Sc3PdGa3Ge2 (P-62m)

Sc3PdGa3Ge2 was built from Sc3NiGa3Ge2 (P-62m) by replacing Ni by Pd.

How was it computed?
Structure relaxed by r2SCAN in our DFT code. Relaxed separately: the hybrid HSE06 (our DFT code) and PBEsol (our DFT code).

Computing times, on virtual CPUs of a shared AMD EPYC server
Method | k-points | One run
r2SCAN (our DFT code) | 5×5×8 | 53 s on 1 CPU
PBEsol (our DFT code) | 5×5×8 | 28 s on 1 CPU
LAK (VASP) | 5×5×8 | not given
HSE06 (our DFT code) | 5×5×8 | 54 s on 6 CPUs
HSE12s+SOC (our DFT code) | 5×5×8 | 4 min on 16 CPUs
One run is the wall time to compute the 9-atom cell from scratch, at fixed geometry with those k-points, plus any analysis of its bands, orbitals and charges, which differs between methods.

The resistivity is only the part that phonons cause in a perfect, ordered crystal, by the Boltzmann equation with harmonic phonons and no thermal expansion. In tests, half of 74 compounds measured 1.1 to 2 times r2SCAN's value, or 1.2 to 2.1 times PBEsol's, in part from their defects. A quarter measured more, carbides often several times as much, and a few about a third less than was computed. The mean over directions is the inverse of the mean conductivity, and is near a polycrystal's value. HSE06 tends to make a metal's bands too wide and its moments too large, so a GGA is often nearer to measurement. The density of states is a broadened average over interpolated bands, and can be 20% or more from the value at the Fermi level itself.

Where are the atoms?
Hexagonal, P-62m (No. 189), with a = 6.669 Å, c = 4.065 Å
Sc 3f (0, 0.5816, 0)
Pd 1a (0, 0, 0)
Ga 3g (0, 0.2421, 1/2)
Ge 2d (1/3, 2/3, 1/2)

What does the calculation predict?
Property | Method and value
Formation energy (eV/atom) | r2SCAN gives −0.782, HSE06 gives −0.820, PBEsol gives −0.787
Volume per atom (Å³) | r2SCAN gives 17.40, HSE06 gives 17.44, PBEsol gives 17.04
Resistivity from phonons at 300 K (mean over directions), in μΩ cm | r2SCAN gives 58.1, PBEsol gives 51.7
Bulk modulus (GPa) | PBEsol gives 104
Density of states at E_F (states/eV per atom) | r2SCAN gives 0.43, HSE06 gives 0.34, PBEsol gives 0.46

It has no band gap in r2SCAN. It has none in HSE06 or HSE12s+SOC either.

What is known of its stability?
At 0 K, r2SCAN finds no imaginary vibration in a supercell of 108 atoms.